Sn3Ge12Si (R3m)

The starting structure is that of Ge (Fd-3m), with 3/16 of the Ge replaced by Sn and 1/16 of the Ge replaced by Si in one ordered arrangement.

The geometry is from r2SCAN (our DFT code, 500 eV cutoff) under symmetry constraints. Values from PBEsol (our DFT code) follow a separate relaxation.

Computing times, on virtual CPUs of a shared AMD EPYC server
Method | k-points | One run
r2SCAN (our DFT code) | 6×6×6 | 1.7 min on 2 CPUs
r2SCAN (VASP) | 6×6×6 | not given
PBEsol (our DFT code) | 6×6×6 | 99 s on 1 CPU
TM (VASP) | 6×6×6 | not given
r2SCAN+rVV10 (our DFT code) | 6×6×6 | 59 s on 2 CPUs
HSE06 (our DFT code) | 4×4×4 | 72 s on 6 CPUs
One run is the wall time to compute the 16-atom cell from scratch, at fixed geometry with those k-points, plus any analysis of its bands, orbitals and charges, which differs between methods. Semilocal runs correct the energies, forces and stresses of HSE06 (our DFT code) for a coarse k-mesh, and a single run's time leaves them out.

The hardness isn't simulated, but is estimated as 0.151 times the shear modulus, by Teter's empirical rule. In tests on known covalent crystals, that was typically within 20% of the measured hardness, and at times 50% off. It leaves out the hardening of real samples by alloying, dopants and other defects.

data_Sn3Ge12Si
_symmetry_space_group_name_H-M 'R3m'
_symmetry_Int_Tables_number 160
_cell_length_a 4.135
_cell_length_b 4.135
_cell_length_c 80.766
_cell_angle_alpha 90
_cell_angle_beta 90
_cell_angle_gamma 120
loop_
_atom_site_label
_atom_site_fract_x
_atom_site_fract_y
_atom_site_fract_z
Si1 0 0 0.0003
Ge1 0 0 0.6227
Ge2 0 0 0.2799
Ge3 0 0 0.2493
Ge4 0 0 0.9066
Ge5 0 0 0.876
Ge6 0 0 0.5333
Ge7 0 0 0.5027
Ge8 0 0 0.1599
Ge9 0 0 0.7815
Ge10 0 0 0.4033
Ge11 0 0 0.373
Ge12 0 0 0.03
Sn1 0 0 0.6555
Sn2 0 0 0.1271
Sn3 0 0 0.7489

Property | Method and value
Formation energy (eV/atom) | r2SCAN gives 0.061, PBEsol gives 0.054
Volume per atom (Å³) | r2SCAN gives 24.92, PBEsol gives 24.82
Bulk modulus (GPa) | PBEsol gives 61
Vickers hardness estimate (GPa) | PBEsol gives 5.7

It has no band gap in r2SCAN. It has none in HSE06 either. The machine-learned potential SevenNet-l3i5 disagrees on the Vickers hardness estimate, giving 3.3 GPa. The hybrid r2SCANh in our DFT code has no result, as its electronic state failed the program's own checks.

At 0 K, PBEsol finds no imaginary vibration at the zone centre. In r2SCAN it is unstable against its elements.